Relaxed structures: Cs2InBiBrCl5

A uniaxial stress strained Cs2InBiBrCl5 along [001]. Positive strain is tensile. Indices refer to the conventional cell of the ordered crystal (I4mm). The atoms and the rest of the lattice relaxed, so that the only stress is the imposed one.

Cs2InBiBrCl5 (I4mm), unstable to distortion according to a learned potential, relaxed in PBE (VASP):
{"group": "I4mm", "cell": {"a": 8.118, "c": 11.827}, "sites": [["Bi", "2a", 0, 0, 0.0073], ["Br", "2a", 0, 0, 0.7625], ["Cl", "2a", 0, 0, 0.2391], ["Cl", "8c", 0.238, 0.238, 0.0139], ["Cs", "4b", 0, 0.5, 0.2213], ["In", "2a", 0, 0, 0.4929]]}

Cs2InBiBrCl5 (I4mm), -0.75% uniaxial strain along [001], relaxed in PBE (VASP):
{"group": "I4mm", "cell": {"a": 8.125, "c": 11.737}, "sites": [["Bi", "2a", 0, 0, 0.007], ["Br", "2a", 0, 0, 0.7612], ["Cl", "2a", 0, 0, 0.2402], ["Cl", "8c", 0.238, 0.238, 0.013], ["Cs", "4b", 0, 0.5, 0.2231], ["In", "2a", 0, 0, 0.4932]]}

Cs2InBiBrCl5 (I4mm), -1.5% uniaxial strain along [001], relaxed in PBE (VASP):
{"group": "I4mm", "cell": {"a": 8.132, "c": 11.649}, "sites": [["Bi", "2a", 0, 0, 0.0068], ["Br", "2a", 0, 0, 0.7601], ["Cl", "2a", 0, 0, 0.2412], ["Cl", "8c", 0.2379, 0.2379, 0.0122], ["Cs", "4b", 0, 0.5, 0.2249], ["In", "2a", 0, 0, 0.4934]]}

Cs2InBiBrCl5 (I4mm), -2.25% uniaxial strain along [001], relaxed in PBE (VASP):
{"group": "I4mm", "cell": {"a": 8.136, "c": 11.56}, "sites": [["Bi", "2a", 0, 0, 0.0063], ["Br", "2a", 0, 0, 0.7586], ["Cl", "2a", 0, 0, 0.2419], ["Cl", "8c", 0.2379, 0.2379, 0.0107], ["Cs", "4b", 0, 0.5, 0.2286], ["In", "2a", 0, 0, 0.4934]]}

Cs2InBiBrCl5 (I4mm), -2.25% uniaxial strain along [001], other dimensions held, relaxed in PBE (VASP):
{"group": "I4mm", "cell": {"a": 8.118, "c": 11.56}, "sites": [["Bi", "2a", 0, 0, 0.0061], ["Br", "2a", 0, 0, 0.7584], ["Cl", "2a", 0, 0, 0.2417], ["Cl", "8c", 0.2382, 0.2382, 0.0104], ["Cs", "4b", 0, 0.5, 0.2296], ["In", "2a", 0, 0, 0.4932]]}
